Relaxed structures: PtNiS4

In PtNiS4, every S atom was replaced by O, Se or Te. Each began in the structure of PtNiS4, and the atoms and the lattice relaxed within its symmetry.

PtNiS4 (C2/m), relaxed in rVV10 (our DFT code):
{"group": "C2/m", "cell": {"a": 11.524, "b": 3.543, "c": 6.095, "beta": 121.58}, "sites": [["Ni", "2a", 0, 0, 0], ["Pt", "2d", 0, 0.5, 0.5], ["S", "4i", 0.1221, 0.5, 0.9663], ["S", "4i", 0.1239, 0, 0.444]]}

PtNiS4 (C2/m), relaxed in LDA (VASP):
{"group": "C2/m", "cell": {"a": 10.733, "b": 3.469, "c": 5.975, "beta": 123.59}, "sites": [["Ni", "2a", 0, 0, 0], ["Pt", "2d", 0, 0.5, 0.5], ["S", "4i", 0.1289, 0.5, 0.9744], ["S", "4i", 0.1308, 0, 0.4504]]}

PtNiS4 (C2/m), relaxed in optB88-vdW (CP2K):
{"group": "C2/m", "cell": {"a": 11.52, "b": 3.512, "c": 6.043, "beta": 121.28}, "sites": [["Ni", "2a", 0, 0, 0], ["Pt", "2d", 0, 0.5, 0.5], ["S", "4i", 0.1218, 0.5, 0.9662], ["S", "4i", 0.124, 0, 0.4443]]}

PtNiO4 (C2/m), relaxed in r2SCAN+D3(BJ) (our DFT code):
{"group": "C2/m", "cell": {"a": 9.906, "b": 2.958, "c": 5.108, "beta": 120.83}, "sites": [["Ni", "2a", 0, 0, 0], ["O", "4i", 0.1089, 0.5, 0.9575], ["O", "4i", 0.1119, 0, 0.4249], ["Pt", "2d", 0, 0.5, 0.5]]}

PtNiO4 (C2/m), relaxed in rVV10 (our DFT code):
{"group": "C2/m", "cell": {"a": 9.85, "b": 3.033, "c": 5.222, "beta": 121.8}, "sites": [["Ni", "2a", 0, 0, 0], ["O", "4i", 0.112, 0.5, 0.9599], ["O", "4i", 0.1148, 0, 0.4293], ["Pt", "2d", 0, 0.5, 0.5]]}

PtNiO4 (C2/m), relaxed in LDA (VASP):
{"group": "C2/m", "cell": {"a": 9.607, "b": 2.96, "c": 5.099, "beta": 121.85}, "sites": [["Ni", "2a", 0, 0, 0], ["O", "4i", 0.1108, 0.5, 0.9595], ["O", "4i", 0.1147, 0, 0.4288], ["Pt", "2d", 0, 0.5, 0.5]]}

PtNiSe4 (C2/m), relaxed in rVV10 (our DFT code):
{"group": "C2/m", "cell": {"a": 11.986, "b": 3.743, "c": 6.458, "beta": 122.24}, "sites": [["Ni", "2a", 0, 0, 0], ["Pt", "2d", 0, 0.5, 0.5], ["Se", "4i", 0.1256, 0.5, 0.9689], ["Se", "4i", 0.1269, 0, 0.4473]]}

PtNiSe4 (C2/m), relaxed in LDA (VASP):
{"group": "C2/m", "cell": {"a": 11.343, "b": 3.648, "c": 6.303, "beta": 123.43}, "sites": [["Ni", "2a", 0, 0, 0], ["Pt", "2d", 0, 0.5, 0.5], ["Se", "4i", 0.1294, 0.5, 0.9739], ["Se", "4i", 0.1308, 0, 0.4497]]}

PtNiTe4 (C2/m), relaxed in r2SCAN+D3(BJ) (our DFT code):
{"group": "C2/m", "cell": {"a": 12.515, "b": 3.953, "c": 6.832, "beta": 122.64}, "sites": [["Ni", "2a", 0, 0, 0], ["Pt", "2d", 0, 0.5, 0.5], ["Te", "4i", 0.1262, 0, 0.4468], ["Te", "4i", 0.1267, 0.5, 0.9681]]}

PtNiTe4 (C2/m), relaxed in rVV10 (our DFT code):
{"group": "C2/m", "cell": {"a": 12.822, "b": 4.039, "c": 6.98, "beta": 122.64}, "sites": [["Ni", "2a", 0, 0, 0], ["Pt", "2d", 0, 0.5, 0.5], ["Te", "4i", 0.1258, 0, 0.4468], ["Te", "4i", 0.1264, 0.5, 0.9683]]}

PtNiTe4 (C2/m), relaxed in LDA (VASP):
{"group": "C2/m", "cell": {"a": 12.246, "b": 3.925, "c": 6.794, "beta": 123.48}, "sites": [["Ni", "2a", 0, 0, 0], ["Pt", "2d", 0, 0.5, 0.5], ["Te", "4i", 0.1285, 0, 0.4483], ["Te", "4i", 0.1295, 0.5, 0.9728]]}

PtNiTe4 (C2/m), relaxed in optB88-vdW (CP2K):
{"group": "C2/m", "cell": {"a": 13.004, "b": 4.029, "c": 6.959, "beta": 122.05}, "sites": [["Ni", "2a", 0, 0, 0], ["Pt", "2d", 0, 0.5, 0.5], ["Te", "4i", 0.1248, 0, 0.447], ["Te", "4i", 0.1252, 0.5, 0.9666]]}

PtNiSe4 (C2/m), held on the lattice of PtNiS4, relaxed in r2SCAN+D3(BJ) (our DFT code):
{"group": "C2/m", "cell": {"a": 11.499, "b": 3.468, "c": 5.966, "beta": 120.85}, "sites": [["Ni", "2a", 0, 0, 0], ["Pt", "2d", 0, 0.5, 0.5], ["Se", "4i", 0.1337, 0.5, 0.9791], ["Se", "4i", 0.1357, 0, 0.4543]]}

PtNiSe4 (C2/m), held on the lattice of PtNiS4, relaxed in rVV10 (our DFT code):
{"group": "C2/m", "cell": {"a": 11.525, "b": 3.543, "c": 6.095, "beta": 121.59}, "sites": [["Ni", "2a", 0, 0, 0], ["Pt", "2d", 0, 0.5, 0.5], ["Se", "4i", 0.1361, 0.5, 0.9818], ["Se", "4i", 0.1372, 0, 0.4559]]}

PtNiSe4 (C2/m), held on the lattice of PtNiS4, relaxed in LDA (VASP):
{"group": "C2/m", "cell": {"a": 10.732, "b": 3.469, "c": 5.976, "beta": 123.62}, "sites": [["Ni", "2a", 0, 0, 0], ["Pt", "2d", 0, 0.5, 0.5], ["Se", "4i", 0.1417, 0, 0.4588], ["Se", "4i", 0.142, 0.5, 0.9886]]}
